Relaxed structures: In9SnBi2

In In9SnBi2, every In atom was replaced by Ga or Pb. Each began in the structure of In9SnBi2, and the atoms and the lattice relaxed within its symmetry.

In9SnBi2 (P4/mmm), relaxed in PBEsol (VASP):
{"group": "P4/mmm", "cell": {"a": 4.563, "c": 15.473}, "sites": [["Bi", "2h", 0.5, 0.5, 0.3323], ["In", "1a", 0, 0, 0], ["In", "2e", 0, 0.5, 0.5], ["In", "2g", 0, 0, 0.33], ["In", "4i", 0, 0.5, 0.162], ["Sn", "1c", 0.5, 0.5, 0]]}

Pb9SnBi2 (P4/mmm), held on the lattice of In9SnBi2, relaxed in PBEsol (VASP):
{"group": "P4/mmm", "cell": {"a": 4.563, "c": 15.474}, "sites": [["Bi", "2h", 0.5, 0.5, 0.3332], ["Pb", "1a", 0, 0, 0], ["Pb", "2e", 0, 0.5, 0.5], ["Pb", "2g", 0, 0, 0.3311], ["Pb", "4i", 0, 0.5, 0.1633], ["Sn", "1c", 0.5, 0.5, 0]]}
